Relaxed structures: ZrNbAlC

One point defect at a time was put into ZrNbAlC: C vacancy; H interstitial. The perfect cell has 32 atoms. Its lattice was held, and the atoms relaxed.

A neutral C vacancy in ZrNbAlC (P-6m2), 32-atom cell, relaxed in r2SCAN:
{"group": "P3m1", "cell": {"a": 6.39, "c": 14.298}, "sites": [["Al", "1b", "1/3", "2/3", 0.5002], ["Al", "1c", "2/3", "1/3", 0.0003], ["Al", "3d", 0.1675, 0.3351, 0.0002], ["Al", "3d", 0.337, 0.1685, 0.4999], ["C", "1a", 0, 0, 0.7611], ["C", "3d", 0.0002, 0.5001, 0.2387], ["C", "3d", 0.0003, 0.5002, 0.7607], ["Nb", "1b", "1/3", "2/3", 0.1566], ["Nb", "1b", "1/3", "2/3", 0.8444], ["Nb", "3d", 0.3333, 0.1667, 0.8455], ["Nb", "3d", 0.342, 0.171, 0.153], ["Zr", "1c", "2/3", "1/3", 0.3318], ["Zr", "1c", "2/3", "1/3", 0.6685], ["Zr", "3d", 0.1664, 0.3328, 0.6673], ["Zr", "3d", 0.1702, 0.3404, 0.3341]]}

A neutral C vacancy in ZrNbAlC (P-6m2), 32-atom cell, relaxed in PBEsol:
{"group": "P3m1", "cell": {"a": 6.343, "c": 14.227}, "sites": [["Al", "1a", 0, 0, 0.0005], ["Al", "1c", "2/3", "1/3", 0.4999], ["Al", "3d", 0.165, 0.33, 0.4998], ["Al", "3d", 0.5003, 0.0005, 0.0003], ["C", "1b", "1/3", "2/3", 0.7611], ["C", "3d", 0.3336, 0.1668, 0.2388], ["C", "3d", 0.3337, 0.1668, 0.7606], ["Nb", "1c", "2/3", "1/3", 0.1563], ["Nb", "1c", "2/3", "1/3", 0.8442], ["Nb", "3d", 0.1627, 0.3255, 0.1536], ["Nb", "3d", 0.1666, 0.3332, 0.8451], ["Zr", "1a", 0, 0, 0.3317], ["Zr", "1a", 0, 0, 0.6686], ["Zr", "3d", 0.0006, 0.5003, 0.6676], ["Zr", "3d", 0.5032, 0.0063, 0.3336]]}

A neutral C vacancy in ZrNbAlC (P-6m2), 32-atom cell, relaxed in r2SCAN+rVV10:
{"group": "P3m1", "cell": {"a": 6.378, "c": 14.272}, "sites": [["Al", "1b", "1/3", "2/3", 0.5001], ["Al", "1c", "2/3", "1/3", 0.0003], ["Al", "3d", 0.1675, 0.335, 0.0002], ["Al", "3d", 0.3366, 0.1683, 0.4999], ["C", "1a", 0, 0, 0.7611], ["C", "3d", 0.0002, 0.5001, 0.2387], ["C", "3d", 0.0003, 0.5001, 0.7607], ["Nb", "1b", "1/3", "2/3", 0.1563], ["Nb", "1b", "1/3", "2/3", 0.8445], ["Nb", "3d", 0.3334, 0.1667, 0.8456], ["Nb", "3d", 0.3414, 0.1707, 0.153], ["Zr", "1c", "2/3", "1/3", 0.332], ["Zr", "1c", "2/3", "1/3", 0.6682], ["Zr", "3d", 0.1664, 0.3328, 0.6671], ["Zr", "3d", 0.17, 0.34, 0.3342]]}

A neutral H interstitial in ZrNbAlC (P-6m2), 32-atom cell, relaxed in r2SCAN:
{"group": "P3m1", "cell": {"a": 6.39, "c": 14.298}, "sites": [["Al", "1b", "1/3", "2/3", 0.4994], ["Al", "1c", "2/3", "1/3", 0.9998], ["Al", "3d", 0.1672, 0.3343, 0.0002], ["Al", "3d", 0.3533, 0.1766, 0.5017], ["C", "1a", 0, 0, 0.2343], ["C", "1a", 0, 0, 0.76], ["C", "3d", 0.0007, 0.5004, 0.7613], ["C", "3d", 0.0012, 0.5006, 0.2395], ["H", "1a", 0, 0, 0.4128], ["Nb", "1b", "1/3", "2/3", 0.1554], ["Nb", "1b", "1/3", "2/3", 0.8451], ["Nb", "3d", 0.3323, 0.1662, 0.8455], ["Nb", "3d", 0.3335, 0.1668, 0.1539], ["Zr", "1c", "2/3", "1/3", 0.3306], ["Zr", "1c", "2/3", "1/3", 0.6704], ["Zr", "3d", 0.1643, 0.3286, 0.3342], ["Zr", "3d", 0.1668, 0.3336, 0.6664]]}

A neutral H interstitial in ZrNbAlC (P-6m2), 32-atom cell, relaxed in PBEsol:
{"group": "P3m1", "cell": {"a": 6.343, "c": 14.227}, "sites": [["Al", "1b", "1/3", "2/3", 0.4996], ["Al", "1c", "2/3", "1/3", 0.9998], ["Al", "3d", 0.167, 0.3341, 0.0001], ["Al", "3d", 0.3492, 0.1746, 0.5017], ["C", "1a", 0, 0, 0.235], ["C", "1a", 0, 0, 0.7601], ["C", "3d", 0.0006, 0.5003, 0.761], ["C", "3d", 0.0008, 0.5004, 0.2396], ["H", "1a", 0, 0, 0.4137], ["Nb", "1b", "1/3", "2/3", 0.1556], ["Nb", "1b", "1/3", "2/3", 0.8448], ["Nb", "3d", 0.3325, 0.1663, 0.8451], ["Nb", "3d", 0.3338, 0.1669, 0.1545], ["Zr", "1c", "2/3", "1/3", 0.3307], ["Zr", "1c", "2/3", "1/3", 0.6701], ["Zr", "3d", 0.1646, 0.3292, 0.3332], ["Zr", "3d", 0.1668, 0.3336, 0.667]]}

A neutral H interstitial in ZrNbAlC (P-6m2), 32-atom cell, relaxed in r2SCAN+rVV10:
{"group": "P3m1", "cell": {"a": 6.378, "c": 14.272}, "sites": [["Al", "1b", "1/3", "2/3", 0.4994], ["Al", "1c", "2/3", "1/3", 0.9998], ["Al", "3d", 0.1671, 0.3343, 0.0002], ["Al", "3d", 0.3527, 0.1763, 0.5017], ["C", "1a", 0, 0, 0.2345], ["C", "1a", 0, 0, 0.76], ["C", "3d", 0.0007, 0.5004, 0.7613], ["C", "3d", 0.0012, 0.5006, 0.2395], ["H", "1a", 0, 0, 0.4133], ["Nb", "1b", "1/3", "2/3", 0.1552], ["Nb", "1b", "1/3", "2/3", 0.8453], ["Nb", "3d", 0.3324, 0.1662, 0.8457], ["Nb", "3d", 0.3336, 0.1668, 0.1538], ["Zr", "1c", "2/3", "1/3", 0.3308], ["Zr", "1c", "2/3", "1/3", 0.6702], ["Zr", "3d", 0.1644, 0.3287, 0.3342], ["Zr", "3d", 0.1668, 0.3337, 0.6663]]}
